Trigonal Ca2PbH6 from first principles

This crystal was derived from Ca2PbF6 (P-3m1; itself made from CaF2 by substitution) by replacing F by H.

Method
PBE: plane-wave DFT (Quantum ESPRESSO), gave the structure
SevenNet-0: machine-learned potential, relaxed for itself

Computing times, on virtual CPUs of a shared server
Method | k-points | One run
PBE (Quantum ESPRESSO) | 11×11×4 | 1.8 min on 2 CPUs
LAK (VASP) | 11×11×4 | not given
SevenNet-0 | n/a | under 1 s on 1 CPU
One run is the wall time to compute the 9-atom cell from scratch, at fixed geometry with those k-points, plus any analysis of its bands, orbitals and charges, which differs between methods.

The density of states is a broadened average over interpolated bands, and can be 20% or more from the value at the Fermi level itself. The orbitals' densities at the program's own Fermi level add up to more than the PBE density of states. Two such values in three are over 10% too low, and some by half.

Structure
The crystal is trigonal (P-3m1). Its primitive cell in fractional coordinates:
a, b, c = 3.91, 3.91, 9.536 Å; α, β, γ = 90°, 90°, 120°
H 0 0 0.7384
H 0.6667 0.3333 0.9119
H 0.6667 0.3333 0.4178
H 0.3333 0.6667 0.5822
H 0.3333 0.6667 0.0881
H 0 0 0.2616
Ca 0.6667 0.3333 0.6615
Ca 0.3333 0.6667 0.3385
Pb 0 0 0

Stability
At 0 K, local-orbital PBE in the program CP2K finds no imaginary vibration at the zone centre.

Properties
Formation energy (eV/atom): PBE gives −0.205, SevenNet-0 gives −0.266
Volume per atom (Å³): PBE gives 14.03, SevenNet-0 gives 13.36
Bulk modulus (GPa): SevenNet-0 gives 49
Density of states at E_F (states/eV per atom): PBE gives 0.05
Shear modulus (GPa): SevenNet-0 gives 23
Highest phonon at Γ (cm⁻¹): SevenNet-0 gives 979

It has no band gap in PBE, and the states at the Fermi level are mainly Ca d and Pb p.